Relaxed structures: SrCuH3

Hydrostatic pressure was applied to SrCuH3. The atoms and the lattice relaxed at each pressure.

SrCuH3 (Cmc21), relaxed in PBEsol (our DFT code):
{"group": "Cmc2_1", "cell": {"a": 4.894, "b": 10.828, "c": 4.487}, "sites": [["Cu", "4a", 0, 0.4327, 0.541], ["H", "4a", 0, 0.4271, 0.9126], ["H", "8b", 0.2375, 0.1549, 0.9897], ["Sr", "4a", 0, 0.1437, 0.5001]]}

SrCuH3 (Cmc21), relaxed in mBEEF (VASP):
{"group": "Cmc2_1", "cell": {"a": 4.988, "b": 11.159, "c": 4.59}, "sites": [["Cu", "4a", 0, 0.431, 0.5443], ["H", "4a", 0, 0.4338, 0.9079], ["H", "8b", 0.2431, 0.1554, 0.9901], ["Sr", "4a", 0, 0.1451, 0.5006]]}

SrCuH3 (Cmc21), at 2.5 GPa, relaxed in r2SCAN (our DFT code):
{"group": "Cmc2_1", "cell": {"a": 4.882, "b": 10.739, "c": 4.474}, "sites": [["Cu", "4a", 0, 0.4327, 0.5423], ["H", "4a", 0, 0.427, 0.9132], ["H", "8b", 0.2379, 0.1545, 0.9888], ["Sr", "4a", 0, 0.1433, 0.4999]]}

SrCuH3 (Cmc21), at 2.5 GPa, relaxed in PBEsol (our DFT code):
{"group": "Cmc2_1", "cell": {"a": 4.838, "b": 10.557, "c": 4.429}, "sites": [["Cu", "4a", 0, 0.4332, 0.5401], ["H", "4a", 0, 0.4227, 0.9155], ["H", "8b", 0.2336, 0.1549, 0.9889], ["Sr", "4a", 0, 0.1423, 0.4996]]}

SrCuH3 (Cmc21), at 2.5 GPa, relaxed in mBEEF (VASP):
{"group": "Cmc2_1", "cell": {"a": 4.919, "b": 10.859, "c": 4.51}, "sites": [["Cu", "4a", 0, 0.4331, 0.5404], ["H", "4a", 0, 0.4281, 0.9104], ["H", "8b", 0.2396, 0.1548, 0.9903], ["Sr", "4a", 0, 0.1439, 0.5015]]}

SrCuH3 (Cmc21), at 5 GPa, relaxed in r2SCAN (our DFT code):
{"group": "Cmc2_1", "cell": {"a": 4.837, "b": 10.501, "c": 4.423}, "sites": [["Cu", "4a", 0, 0.4334, 0.5419], ["H", "4a", 0, 0.4231, 0.9158], ["H", "8b", 0.2347, 0.1542, 0.988], ["Sr", "4a", 0, 0.1422, 0.4993]]}

SrCuH3 (Cmc21), at 5 GPa, relaxed in PBEsol (our DFT code):
{"group": "Cmc2_1", "cell": {"a": 4.798, "b": 10.306, "c": 4.384}, "sites": [["Cu", "4a", 0, 0.4338, 0.5401], ["H", "4a", 0, 0.4186, 0.9178], ["H", "8b", 0.23, 0.1545, 0.9881], ["Sr", "4a", 0, 0.1409, 0.499]]}

SrCuH3 (Cmc21), at 5 GPa, relaxed in mBEEF (VASP):
{"group": "Cmc2_1", "cell": {"a": 4.866, "b": 10.653, "c": 4.454}, "sites": [["Cu", "4a", 0, 0.4337, 0.54], ["H", "4a", 0, 0.4249, 0.913], ["H", "8b", 0.2368, 0.1547, 0.9896], ["Sr", "4a", 0, 0.143, 0.5009]]}

SrCuH3 (Cmc21), at 10 GPa, relaxed in r2SCAN (our DFT code):
{"group": "Cmc2_1", "cell": {"a": 4.775, "b": 10.077, "c": 4.345}, "sites": [["Cu", "4a", 0, 0.4344, 0.5419], ["H", "4a", 0, 0.4158, 0.9198], ["H", "8b", 0.2289, 0.1532, 0.9866], ["Sr", "4a", 0, 0.14, 0.4981]]}

SrCuH3 (Cmc21), at 10 GPa, relaxed in PBEsol (our DFT code):
{"group": "Cmc2_1", "cell": {"a": 4.744, "b": 9.861, "c": 4.314}, "sites": [["Cu", "4a", 0, 0.4346, 0.5406], ["H", "4a", 0, 0.4106, 0.9214], ["H", "8b", 0.2234, 0.1533, 0.9867], ["Sr", "4a", 0, 0.1383, 0.4976]]}

SrCuH3 (Cmc21), at 10 GPa, relaxed in mBEEF (VASP):
{"group": "Cmc2_1", "cell": {"a": 4.811, "b": 10.166, "c": 4.357}, "sites": [["Cu", "4a", 0, 0.4354, 0.5432], ["H", "4a", 0, 0.416, 0.9201], ["H", "8b", 0.231, 0.1527, 0.9862], ["Sr", "4a", 0, 0.1411, 0.4973]]}
